Relaxed structures: Fe3Co3PdNi9

In Fe3Co3PdNi9, one Co atom in 6 (next to 1 Co, 2 Fe, 7 Ni and 2 Pd) was replaced by Ag, Pt or Au. All runs used one cell of 32 atoms, in which the atoms and the lattice relaxed.

Ag substituting for Co (next to 1 Co, 2 Fe, 7 Ni and 2 Pd) in Fe3Co3PdNi9 (Pm), 1 in 6, spin-polarized, relaxed in r2SCAN:
32
Lattice="0 -7.1473 0 -0.0133 3.5736 -7.0959 7.1443 3.5736 0.0109" pbc="T T T"
Ni 3.583 0 -7.082
Ni 5.264 1.787 -7.053
Ni 3.583 3.574 -7.082
Pd 7.11 3.642 -7.056
Pd 7.11 7.078 -7.056
Co 1.837 -1.787 -6.97
Co 1.845 1.787 -7.03
Ni 0.011 -1.787 -5.298
Fe 3.58 -1.787 -5.319
Co 1.804 -0.003 -5.325
Ni 5.301 -0.003 -5.285
Fe 3.578 1.787 -5.321
Co 1.804 3.577 -5.325
Ni 5.301 3.576 -5.285
Ni 0.02 1.787 -5.202
Fe -0.007 -3.504 -3.606
Ni 1.815 -1.787 -3.551
Ni 5.28 -1.787 -3.578
Fe -0.007 -0.069 -3.606
Ni 3.562 -0.003 -3.558
Ni 1.868 1.787 -3.593
Ni 3.562 3.577 -3.558
Ni 5.313 1.787 -3.546
Ag 0.009 -5.36 -1.828
Ni 1.868 -3.503 -1.787
Fe 3.587 -1.787 -1.76
Ni 1.868 -0.07 -1.787
Ni 5.268 0.06 -1.798
Fe 3.532 1.787 -1.768
Co 7.129 1.787 -1.843
Ni 5.268 3.513 -1.798
Ni 5.268 1.787 -0.007

Ag substituting for Co (next to 1 Co, 2 Fe, 7 Ni and 2 Pd) in Fe3Co3PdNi9 (Pm), 1 in 6, spin-polarized, relaxed in PBEsol:
32
Lattice="0 -7.0733 0 -0.0098 3.5366 -7.0682 7.0659 3.5366 0.0075" pbc="T T T"
Co 1.833 -1.768 -6.967
Co 1.837 1.768 -7.036
Ni 5.206 1.768 -7.025
Pd 7.053 3.605 -7.023
Pd 7.053 7.005 -7.023
Ni 0.01 -1.768 -5.275
Fe 3.528 -1.768 -5.298
Co 1.803 -0.003 -5.288
Ni 5.245 -0.002 -5.269
Fe 3.526 1.768 -5.298
Co 1.803 3.54 -5.288
Ni 5.245 3.539 -5.269
Ni 0.022 1.768 -5.179
Ni 5.229 -1.768 -3.565
Fe 7.059 0.068 -3.584
Ni 1.835 1.768 -3.571
Fe 7.059 3.469 -3.584
Ni 1.786 -1.768 -3.546
Ni 3.524 -0.001 -3.542
Ni 5.265 1.768 -3.539
Ni 3.524 3.538 -3.542
Ag 0.002 -5.305 -1.817
Ni 1.833 -3.466 -1.786
Co -0.002 -1.768 -1.841
Fe 3.555 -1.768 -1.76
Ni 1.833 -0.071 -1.786
Ni 5.224 0.069 -1.79
Fe 3.492 1.768 -1.764
Ni 5.224 3.468 -1.79
Ni 3.537 -3.536 0.001
Ni 3.537 0 0.001
Ni 5.209 1.768 0.001

Pt substituting for Co (next to 1 Co, 2 Fe, 7 Ni and 2 Pd) in Fe3Co3PdNi9 (Pm), 1 in 6, spin-polarized, relaxed in r2SCAN:
32
Lattice="0 -7.1374 0 -0.0146 3.5687 -7.0879 7.1427 3.5687 0.0122" pbc="T T T"
Ni 5.281 1.784 -7.076
Co 1.801 -1.784 -7.035
Co 1.84 1.784 -7.012
Pd 7.109 3.632 -7.042
Pd 7.109 7.074 -7.042
Ni 0.027 -1.784 -5.273
Fe 3.557 -1.784 -5.315
Co 1.808 -0.01 -5.319
Ni 5.294 -0.004 -5.278
Fe 3.579 1.784 -5.315
Co 1.808 3.579 -5.319
Ni 5.294 3.573 -5.278
Ni 0.029 1.784 -5.21
Fe -0.008 -3.52 -3.581
Ni 5.27 -1.784 -3.563
Fe -0.008 -0.048 -3.581
Ni 1.87 1.784 -3.574
Ni 1.811 -1.784 -3.524
Ni 3.561 -0.002 -3.55
Ni 5.321 1.784 -3.535
Ni 3.561 3.571 -3.55
Pt 0.002 -5.353 -1.857
Ni 1.849 -3.536 -1.777
Fe 3.556 -1.784 -1.756
Ni 1.849 -0.033 -1.777
Ni 5.286 0.026 -1.792
Fe 3.566 1.784 -1.764
Co 7.127 1.784 -1.84
Ni 5.286 3.543 -1.792
Ni 3.594 -3.572 0.006
Ni 3.594 0.003 0.006
Ni 5.271 1.784 0.002

Pt substituting for Co (next to 1 Co, 2 Fe, 7 Ni and 2 Pd) in Fe3Co3PdNi9 (Pm), 1 in 6, spin-polarized, relaxed in PBEsol:
32
Lattice="0 -7.064 0 -0.0096 3.532 -7.0572 7.0692 3.532 0.0073" pbc="T T T"
Co 1.805 -1.766 -7.011
Co 1.837 1.766 -7.018
Ni 5.225 1.766 -7.04
Pd 7.057 3.595 -7.01
Pd 7.057 7.001 -7.01
Fe 3.522 -1.766 -5.289
Co 1.804 -0.009 -5.279
Ni 5.247 0 -5.261
Fe 3.532 1.766 -5.292
Co 1.804 3.541 -5.279
Ni 5.247 3.532 -5.261
Ni 0.016 -1.766 -5.249
Ni 0.023 1.766 -5.184
Ni 5.228 -1.766 -3.553
Fe 7.064 0.046 -3.556
Ni 1.833 1.766 -3.561
Fe 7.064 3.486 -3.556
Ni 1.787 -1.766 -3.528
Ni 3.526 -0.001 -3.535
Ni 5.272 1.766 -3.526
Ni 3.526 3.533 -3.535
Pt 0.002 -5.298 -1.839
Ni 1.819 -3.488 -1.778
Co -0.001 -1.766 -1.839
Fe 3.531 -1.766 -1.757
Ni 1.819 -0.044 -1.778
Ni 5.243 0.041 -1.787
Fe 3.521 1.766 -1.763
Ni 5.243 3.491 -1.787
Ni 3.538 -3.535 0
Ni 3.538 0.003 0
Ni 5.214 1.766 0.003

Au substituting for Co (next to 1 Co, 2 Fe, 7 Ni and 2 Pd) in Fe3Co3PdNi9 (Pm), 1 in 6, spin-polarized, relaxed in r2SCAN:
32
Lattice="0 -7.1541 0 -0.0137 3.5771 -7.1017 7.1465 3.5771 0.0113" pbc="T T T"
Ni 3.582 -0.001 -7.086
Ni 5.269 1.789 -7.064
Ni 3.582 3.578 -7.086
Pd 7.112 3.65 -7.054
Pd 7.112 7.081 -7.054
Co 1.823 -1.789 -6.993
Co 1.848 1.789 -7.027
Ni 0.016 -1.789 -5.295
Fe 3.575 -1.789 -5.325
Co 1.808 -0.01 -5.328
Ni 5.3 -0.004 -5.288
Fe 3.584 1.789 -5.325
Co 1.808 3.587 -5.328
Ni 5.3 3.581 -5.288
Ni 0.024 1.789 -5.213
Ni 5.272 -1.789 -3.583
Ni 3.563 -0.003 -3.561
Fe 7.138 0.068 -3.598
Ni 1.877 1.789 -3.602
Fe 7.138 3.509 -3.598
Ni 3.563 3.58 -3.561
Ni 1.816 -1.789 -3.547
Ni 5.316 1.789 -3.547
Au 0.008 -5.366 -1.846
Ni 1.867 -3.512 -1.785
Fe 3.573 -1.789 -1.758
Ni 1.867 -0.065 -1.785
Ni 5.27 0.055 -1.797
Fe 3.549 1.789 -1.769
Co 7.13 1.789 -1.848
Ni 5.27 3.522 -1.797
Ni 5.268 1.789 -0.002

Au substituting for Co (next to 1 Co, 2 Fe, 7 Ni and 2 Pd) in Fe3Co3PdNi9 (Pm), 1 in 6, spin-polarized, relaxed in PBEsol:
32
Lattice="0 -7.0805 0 -0.0099 3.5402 -7.0737 7.0688 3.5402 0.0076" pbc="T T T"
Co 1.824 -1.77 -6.985
Co 1.841 1.77 -7.035
Ni 5.211 1.77 -7.034
Pd 7.056 3.614 -7.021
Pd 7.056 7.006 -7.021
Ni 0.011 -1.77 -5.274
Fe 3.527 -1.77 -5.301
Co 1.806 -0.007 -5.291
Ni 5.245 -0.001 -5.272
Fe 3.53 1.77 -5.303
Co 1.806 3.547 -5.291
Ni 5.245 3.542 -5.272
Ni 0.023 1.77 -5.187
Ni 5.223 -1.77 -3.572
Fe 7.062 0.068 -3.587
Ni 1.843 1.77 -3.579
Fe 7.062 3.473 -3.587
Ni 1.788 -1.77 -3.546
Ni 3.525 -0.001 -3.545
Ni 5.268 1.77 -3.541
Ni 3.525 3.541 -3.545
Au 0.002 -5.31 -1.831
Ni 1.833 -3.471 -1.785
Co -0.002 -1.77 -1.845
Fe 3.544 -1.77 -1.76
Ni 1.833 -0.069 -1.785
Ni 5.226 0.066 -1.789
Fe 3.506 1.77 -1.765
Ni 5.226 3.474 -1.789
Ni 3.538 -3.542 0.002
Ni 3.538 0.001 0.002
Ni 5.21 1.77 0.004
